Relaxed structures: InGaP2

Films of InGaP2 were cut with (010) or (110) faces. Each has the bulk's composition, and bare surfaces. Indices refer to the conventional cell of the ordered crystal (Pmc21). The in-plane lattice was held at the bulk's, and all atoms relaxed.

InGaP2 (Pmc21), relaxed in HSE06 (VASP):
{"group": "Pmc2_1", "cell": {"a": 3.992, "b": 6.956, "c": 6.587}, "sites": [["Ga", "2b", 0.5, 0.1618, 0.4995], ["In", "2a", 0, 0.3291, 0.0015], ["P", "2a", 0, 0.3204, 0.3885], ["P", "2b", 0.5, 0.1513, 0.8606]]}

The (010) surface of InGaP2 (Pmc21), 13.9 Å film, relaxed in HSE06 (VASP):
16
Lattice="6.5883 0 0 0 3.9926 0 0 0 24.4881" pbc="T T F"
P 5.946 0 6.283
In 3.602 0 6.961
Ga 6.466 1.996 7.512
P 2.305 1.996 7.723
P 5.63 1.996 9.771
Ga 3.25 1.996 9.936
P 2.503 0 11.022
In 6.533 0 11.016
In 3.239 0 13.472
P 5.797 0 13.466
Ga 6.545 1.996 14.552
P 2.335 1.996 14.717
P 5.6 1.996 16.765
Ga 3.172 1.996 16.976
In 0.308 0 17.527
P 2.652 0 18.205

The (010) surface of InGaP2 (Pmc21), 13.9 Å film, relaxed in PBEsol (Quantum ESPRESSO):
16
Lattice="6.5623 0 0 0 3.9736 0 0 0 24.4881" pbc="T T F"
P 5.935 0 6.292
In 3.599 0 7
Ga 6.433 1.987 7.533
P 2.284 1.987 7.744
P 5.603 1.987 9.776
Ga 3.235 1.987 9.943
P 2.494 0 11.027
In 6.509 0 11.02
In 3.227 0 13.468
P 5.775 0 13.461
Ga 6.516 1.987 14.545
P 2.322 1.987 14.712
P 5.565 1.987 16.744
Ga 3.152 1.987 16.955
In 0.318 0 17.489
P 2.654 0 18.196

The (010) surface of InGaP2 (Pmc21), 13.9 Å film, relaxed in r2SCAN (VASP):
16
Lattice="6.5923 0 0 0 3.9882 0 0 0 24.4881" pbc="T T F"
P 5.955 0 6.298
In 3.602 0 6.959
Ga 6.474 1.994 7.525
P 2.301 1.994 7.728
P 5.628 1.994 9.773
Ga 3.254 1.994 9.934
P 2.506 0 11.016
In 6.539 0 11.02
In 3.242 0 13.468
P 5.802 0 13.473
Ga 6.55 1.994 14.555
P 2.332 1.994 14.715
P 5.597 1.994 16.76
Ga 3.178 1.994 16.963
In 0.306 0 17.529
P 2.658 0 18.191

The (110) surface of InGaP2 (Pmc21), 10.3 Å film, relaxed in HSE06 (VASP):
24
Lattice="6.5883 0 0 0 8.0218 0 0 0 21.1383" pbc="T T F"
P 2.396 1.875 6.314
P 2.651 6.111 6.306
In 0.302 6.031 6.96
Ga 0.281 1.962 7.103
In 3.175 3.952 7.55
Ga 3.149 0.022 7.58
P 5.597 0.07 7.596
P 5.765 3.918 7.781
P 2.496 0.061 9.911
In 6.522 0.001 10.029
P 2.319 3.893 9.986
Ga 6.523 3.957 10.078
Ga 3.229 2.006 11.06
In 3.228 5.962 11.109
P 5.613 2.069 11.153
P 5.79 5.902 11.227
P 2.471 2.045 13.357
P 2.303 5.893 13.542
In 6.47 2.011 13.588
Ga 6.443 5.941 13.558
Ga 3.575 4 14.035
In 3.597 7.954 14.178
P 5.69 4.088 14.824
P 5.945 7.874 14.832

The (110) surface of InGaP2 (Pmc21), 10.3 Å film, relaxed in PBEsol (Quantum ESPRESSO):
24
Lattice="6.5623 0 0 0 7.9824 0 0 0 21.1383" pbc="T T F"
P 2.394 1.864 6.32
P 2.657 6.085 6.31
In 0.314 6.002 6.991
Ga 0.29 1.954 7.133
Ga 3.132 0.022 7.602
P 5.562 0.072 7.596
In 3.159 3.935 7.571
P 5.736 3.899 7.798
P 2.484 0.06 9.913
In 6.491 0.001 10.018
P 2.303 3.874 9.989
Ga 6.493 3.939 10.079
Ga 3.212 1.994 11.06
P 5.584 2.059 11.149
In 3.21 5.932 11.121
P 5.765 5.874 11.225
P 2.455 2.035 13.34
P 2.281 5.862 13.542
Ga 6.413 5.912 13.536
In 6.44 1.999 13.568
Ga 3.571 3.98 14.005
In 3.595 7.914 14.147
P 5.676 4.07 14.818
P 5.938 7.831 14.829

The (110) surface of InGaP2 (Pmc21), 10.3 Å film, relaxed in r2SCAN (VASP):
24
Lattice="6.5923 0 0 0 8.0164 0 0 0 21.1383" pbc="T T F"
P 2.389 1.873 6.33
P 2.659 6.112 6.315
In 0.302 6.029 6.952
Ga 0.276 1.963 7.108
Ga 3.153 0.024 7.588
P 5.593 0.075 7.585
In 3.181 3.951 7.561
P 5.771 3.915 7.784
P 2.501 0.064 9.913
In 6.528 0 10.02
P 2.318 3.888 9.996
Ga 6.531 3.955 10.077
Ga 3.234 2.004 11.061
P 5.614 2.07 11.143
In 3.232 5.959 11.118
P 5.797 5.895 11.225
P 2.475 2.043 13.354
In 6.477 2.007 13.578
P 2.297 5.884 13.554
Ga 6.449 5.935 13.55
Ga 3.572 3.996 14.03
In 3.598 7.946 14.186
P 5.686 4.086 14.808
P 5.955 7.863 14.823
